Relaxed structures: AgIn2

Films of AgIn2 with (101) faces were cut to different thicknesses. Each has the bulk's composition, and bare surfaces. The in-plane lattice was held at the bulk's, and all atoms relaxed.

The (101) surface of AgIn2 (I4/mcm), 6.7 Å film, relaxed in PBE:
9
Lattice="5.7085 -0.0003 0 -1.482 5.5128 0 0 0 18.2982" pbc="T T F"
In 3.573 3.206 6.53
Ag 0.623 3.732 7.011
In 0.716 0.809 7.343
In 3.698 0.151 8.537
Ag 2.216 2.664 9.149
In -0.596 3.444 9.761
In 0.814 0.734 10.955
Ag 3.66 1.403 11.287
In 2.387 4.116 11.769

The (101) surface of AgIn2 (I4/mcm), 6.7 Å film, relaxed in r2SCAN:
9
Lattice="5.6307 0.0003 0 -1.4612 5.4378 0 0 0 18.2982" pbc="T T F"
In 3.496 3.286 6.587
Ag 0.594 3.662 7.041
In 0.68 0.794 7.391
In 3.603 0.149 8.538
Ag 2.181 2.622 9.149
In -0.576 3.354 9.761
In 0.806 0.698 10.907
Ag 3.598 1.359 11.257
In 2.481 4.064 11.711

The (101) surface of AgIn2 (I4/mcm), 8.9 Å film, relaxed in r2SCAN:
12
Lattice="5.6307 0.0003 0 -1.4612 5.4378 0 0 0 20.528" pbc="T T F"
In 3.55 3.504 6.541
Ag 0.694 3.74 7.073
In 0.791 0.856 7.456
In 3.736 0.198 8.687
Ag 2.254 2.709 9.197
In -0.606 3.422 9.652
In 0.822 0.731 10.877
Ag 3.592 1.444 11.331
In 2.11 3.954 11.841
In -0.575 3.296 13.072
Ag 5.152 0.413 13.455
In 2.296 0.649 13.987

The (101) surface of AgIn2 (I4/mcm), 11.1 Å film, relaxed in r2SCAN:
15
Lattice="5.6307 0.0003 0 -1.4612 5.4378 0 0 0 22.7578" pbc="T T F"
In 3.397 3.583 6.537
Ag 0.574 3.742 7.082
In 0.696 0.902 7.389
In 3.623 0.21 8.662
Ag 2.135 2.66 9.261
In -0.712 3.316 9.651
In 0.771 0.606 10.899
Ag 3.535 1.361 11.379
In 2.062 3.934 11.859
In -0.567 3.205 13.107
Ag 5.153 0.346 13.497
In 2.4 1.147 14.096
In 2.368 3.938 15.369
Ag -0.489 4.557 15.676
In 0.085 1.804 16.221

The (101) surface of AgIn2 (I4/mcm), 13.4 Å film, relaxed in PBE:
18
Lattice="5.7085 -0.0003 0 -1.482 5.5128 0 0 0 24.9876" pbc="T T F"
In 3.62 3.444 6.509
Ag 0.755 3.778 7.005
In 0.863 0.861 7.309
In 3.843 0.207 8.64
Ag 2.282 2.679 9.227
In -0.59 3.437 9.609
In 0.866 0.669 10.924
Ag 3.704 1.49 11.401
In 2.165 4.08 11.816
In -0.466 3.371 13.172
Ag 5.186 0.447 13.587
In 2.316 1.268 14.063
In 2.289 4.014 15.379
Ag -0.583 4.771 15.76
In 5.047 1.731 16.347
In 2.318 1.077 17.679
Ag 0.944 3.673 17.983
In 3.787 4.006 18.478

The (101) surface of AgIn2 (I4/mcm), 13.4 Å film, relaxed in r2SCAN:
18
Lattice="5.6307 0.0003 0 -1.4612 5.4378 0 0 0 24.9876" pbc="T T F"
In 3.549 3.605 6.647
Ag 0.723 3.779 7.111
In 0.842 0.917 7.427
In 3.76 0.267 8.695
Ag 2.241 2.693 9.292
In -0.597 3.399 9.667
In 0.84 0.673 10.945
Ag 3.64 1.467 11.416
In 2.143 4.031 11.852
In -0.466 3.319 13.136
Ag 5.129 0.445 13.572
In 2.298 1.238 14.043
In 2.274 3.951 15.32
Ag -0.564 4.656 15.695
In 5.009 1.645 16.293
In 2.296 0.994 17.56
Ag 0.954 3.57 17.876
In 3.759 3.745 18.341
